Crystal record: Mn3Co4 (I4/mmm)

Mn3Co4 was built from Fe3Co4 (I4/mmm) by replacing Fe by Mn.

How was it computed?
The geometry is from PBEsol (VASP, 500 eV cutoff) under symmetry constraints. Single-point runs followed with r2SCAN (VASP). Values from the machine-learned potential MACE-MPA-0 follow a separate relaxation.

Computing times, on virtual CPUs of a shared AMD EPYC server
Method | k-points | One run
PBEsol (VASP) | 14×14×14 | not given
r2SCAN (VASP) | 14×14×14 | not given
MACE-MPA-0 | n/a | under 1 s on 1 CPU
PBEsol+DMFT (w2dynamics) | 12×12×12 | 11 min on 16 CPUs
One run is the wall time to compute the 7-atom cell from scratch, at fixed geometry with those k-points, plus any analysis of its bands, orbitals and charges, which differs between methods. DMFT's k-points and times are for primitive cells, which can have fewer atoms, and one run covers its bands and all the iterations of its loop.

The formation energy's elemental references include antiferromagnetic fcc Mn. The density of states is a broadened average over interpolated bands, and can be 20% or more from the value at the Fermi level itself. The spins were started parallel, and another order may lie lower.

Where are the atoms?
{"space_group": "I4/mmm (No. 139)", "abc_angstrom": [2.803, 2.803, 19.561], "angles": [90, 90, 90], "sites": [["Mn", "2a", 0, 0, 0], ["Mn", "4e", 0, 0, 0.1436], ["Co", "4e", 0, 0, 0.2863], ["Co", "4e", 0, 0, 0.4282]]}

What does the calculation predict?
Formation energy (eV/atom): PBEsol gives 0.057, MACE-MPA-0 gives 0.005
Spin moment per atom (μB): PBEsol gives 1.90, r2SCAN gives 2.13
Volume per atom (Å³): PBEsol gives 10.97, MACE-MPA-0 gives 11.76
Bulk modulus (GPa): MACE-MPA-0 gives 150
Density of states at E_F (states/eV per atom): PBEsol gives 1.18, r2SCAN gives 0.88

It has no band gap in PBEsol, and the states at the Fermi level are mainly Co d and Mn d. Dynamical mean-field theory (PBEsol+DMFT in w2dynamics; U = 7.3 eV and J = 0.88 eV on Co d; U = 6 eV and J = 0.76 eV on Mn d) describes the paramagnet at 600 K. Such results depend on U and J. The paramagnet is a bad metal, in which d electrons of Mn scatter too strongly to form quasiparticles, so it has no mass enhancement. It has unscreened d moments of up to 3.1 μB.

What is known of its stability?
At 0 K, MACE-MPA-0 finds no imaginary vibration in a supercell of 28 atoms. In PBEsol it is unstable against its elements.